Relaxed structures: NaBaIrH6

One point defect at a time was put into NaBaIrH6: Ba vacancy; Na-on-Ir antisite. The perfect cell has 72 atoms. Its lattice was held, and the atoms relaxed.

A neutral Ba vacancy in NaBaIrH6 (F-43m), 72-atom cell, spin-polarized, relaxed in r2SCAN (VASP):
{"group": "F-43m", "cell": {"a": 15.566}, "sites": [["Ba", "4c", 0.25, 0.25, 0.25], ["Ba", "24f", 0, 0, 0.2532], ["H", "48h", 0.0155, 0.1335, 0.8665], ["H", "48h", 0.0158, 0.1245, 0.3755], ["H", "48h", 0.1245, 0.1245, 0.2687], ["H", "48h", 0.1285, 0.1285, 0.7714], ["Ir", "16e", 0.1225, 0.1225, 0.8775], ["Ir", "16e", 0.124, 0.124, 0.376], ["Na", "4a", 0, 0, 0], ["Na", "4b", 0, 0, 0.5], ["Na", "24g", 0.0185, 0.25, 0.75]]}

A neutral Ba vacancy in NaBaIrH6 (F-43m), 72-atom cell, spin-polarized, relaxed in PBEsol (GPAW):
{"group": "F-43m", "cell": {"a": 15.433}, "sites": [["Ba", "4c", 0.25, 0.25, 0.25], ["Ba", "24f", 0, 0, 0.2524], ["H", "48h", 0.0147, 0.1348, 0.8652], ["H", "48h", 0.0154, 0.1247, 0.3753], ["H", "48h", 0.1248, 0.1248, 0.2676], ["H", "48h", 0.129, 0.129, 0.7711], ["Ir", "16e", 0.1223, 0.1223, 0.8777], ["Ir", "16e", 0.1242, 0.1242, 0.3758], ["Na", "4a", 0, 0, 0], ["Na", "4b", 0, 0, 0.5], ["Na", "24g", 0.0146, 0.25, 0.75]]}

A neutral Na-on-Ir antisite in NaBaIrH6 (F-43m), 72-atom cell, spin-polarized, relaxed in r2SCAN (VASP):
{"group": "F-43m", "cell": {"a": 15.566}, "sites": [["Ba", "16e", 0.1246, 0.1246, 0.3754], ["Ba", "16e", 0.1257, 0.1257, 0.8743], ["H", "24f", 0, 0, 0.1343], ["H", "24f", 0, 0, 0.3923], ["H", "24g", 0.1078, 0.25, 0.75], ["H", "24g", 0.1079, 0.25, 0.25], ["H", "96i", 0.0006, 0.1423, 0.7499], ["Ir", "4b", 0, 0, 0.5], ["Ir", "24g", 0, 0.25, 0.75], ["Na", "4a", 0, 0, 0], ["Na", "16e", 0.1243, 0.1243, 0.6243], ["Na", "16e", 0.1282, 0.1282, 0.1282]]}

A neutral Na-on-Ir antisite in NaBaIrH6 (F-43m), 72-atom cell, spin-polarized, relaxed in PBEsol (GPAW):
{"group": "F-43m", "cell": {"a": 15.433}, "sites": [["Ba", "16e", 0.1246, 0.1246, 0.3754], ["Ba", "16e", 0.1255, 0.1255, 0.8745], ["H", "24f", 0, 0, 0.1363], ["H", "24f", 0, 0, 0.3915], ["H", "24g", 0.1085, 0.25, 0.75], ["H", "24g", 0.1087, 0.25, 0.25], ["H", "96i", 0.0006, 0.1415, 0.7502], ["Ir", "4b", 0, 0, 0.5], ["Ir", "24g", 0.0001, 0.25, 0.25], ["Na", "4a", 0, 0, 0], ["Na", "16e", 0.1245, 0.1245, 0.6245], ["Na", "16e", 0.1277, 0.1277, 0.1277]]}
